Relaxed structures: WNiSi

The amount of Au in WNiSi was varied, by putting it in place of one Ni atom (next to 6 Si) in cells of 36 and 12 atoms. In each cell the atoms and the lattice relaxed.

WNiSi (Amm2), relaxed in PBEsol (VASP):
{"group": "Amm2", "cell": {"a": 7.599, "b": 4.798, "c": 8.018}, "sites": [["Ni", "2a", 0, 0, 0.8483], ["Ni", "2b", 0.5, 0, 0.1664], ["Ni", "4e", 0.5, 0.2419, 0.4096], ["Si", "4c", 0.2696, 0, 0.9914], ["Si", "4d", 0, 0.2446, 0.5958], ["W", "4c", 0.1874, 0, 0.3361], ["W", "4c", 0.3094, 0, 0.6598]]}

Au substituting for Ni (next to 6 Si) in WNiSi (Amm2), 8.33% Au, relaxed in PBEsol (VASP):
{"group": "Amm2", "cell": {"a": 7.631, "b": 14.471, "c": 8.105}, "sites": [["Au", "2a", 0, 0, 0.8441], ["Ni", "2b", 0.5, 0, 0.1713], ["Ni", "4d", 0, 0.169, 0.3485], ["Ni", "4e", 0.5, 0.0811, 0.4105], ["Ni", "4e", 0.5, 0.0863, 0.9091], ["Ni", "4e", 0.5, 0.1665, 0.666], ["Ni", "4e", 0.5, 0.2468, 0.909], ["Si", "4c", 0.2789, 0, 0.001], ["Si", "4d", 0, 0.0833, 0.581], ["Si", "4d", 0, 0.0862, 0.1102], ["Si", "4d", 0, 0.248, 0.0949], ["Si", "8f", 0.2714, 0.1674, 0.4902], ["W", "4c", 0.1889, 0, 0.3382], ["W", "4c", 0.3181, 0, 0.6571], ["W", "8f", 0.1902, 0.1698, 0.8339], ["W", "8f", 0.3081, 0.1673, 0.1593]]}

Au substituting for Ni (next to 6 Si) in WNiSi (Amm2), 25% Au, relaxed in PBEsol (VASP):
12
Lattice="0 2.436 4.1575 0 -2.436 4.1575 7.6619 0 0" pbc="T T T"
Ni 3.831 0 1.419
W 1.487 0 2.77
W 6.175 0 2.77
Ni 3.831 -1.175 3.397
Ni 3.831 1.175 3.397
Si 0 -1.195 4.945
Si 0 1.195 4.945
W 2.418 0 5.451
W 5.244 0 5.451
Au 0 0 7.034
Si 2.166 0 8.313
Si 5.496 0 8.313
